Crystal record: Zr2Cr3Ru (P63/mmc)

The starting structure is that of Zr2V3Ru (P63/mmc), with V replaced by Cr.

Method
VASP relaxed the atoms and the lattice in PBE, with PBE PAW potentials (Cr_pv, Zr_sv, Ru_pv), a 520 eV cutoff, Gaussian smearing of 0.1 eV and 6×6×3 k-points along the computed cell's own vectors. The spins are collinear and spin–orbit coupling is left out, so no moment has an orbital part. An atom's moment is the part within a sphere round it, so the atoms' moments needn't add up to the cell's.

Computing times, on virtual CPUs of a shared Intel Xeon server
Method | k-points | Work | Runs | Total CPU time
PBE (VASP) | 6×6×3 | 1 cell of 12 atoms, relaxed | 6 | 4.3 h
A total includes any relaxation, mostly from another method's geometry, and further runs for band edges, spin states, other properties or references, whose cells and meshes can differ.

The PBE formation energy is against the pure elements, each relaxed by the same method, and has no fitted corrections. In a test on known compounds, such values lay typically 0.05 eV per atom from measured enthalpies, and over 0.18 in one case of ten. It doesn't show whether the crystal is stable against other compounds.

Results
Net spin moment of the 12-atom cell: PBE gives 0.00 μB
Formation energy: PBE gives −0.166 eV/atom
Volume: PBE gives 15.46 Å³ per atom

In PBE the state given has no atom with a moment of 0.1 μB or more, and no gap or one of under 0.1 eV. Its spins started with sizes of 3 μB on Cr. The crystal was first relaxed from a start with parallel spins, and two other patterns of signs were then tried at that geometry. Both ended with much the same moments as the first. An order that wasn't tried may lie lower. The relaxation kept the symmetry of the atoms and their starting spins. Any distortions of under 0.02 Å were then averaged out.

Structure
The crystal is hexagonal, P63/mmc (No. 194), with a = 4.994 Å, c = 8.590 Å. These and the sites are of the conventional cell, and the computed one has 12 atoms.

Element | Site | Position | Spin moment in PBE (μB)
Cr | 6h | 0.3461, 0.1731, 1/4 | 0.00
Zr | 4f | 1/3, 2/3, 0.0623 | 0.00
Ru | 2a | 0, 0, 0 | 0.00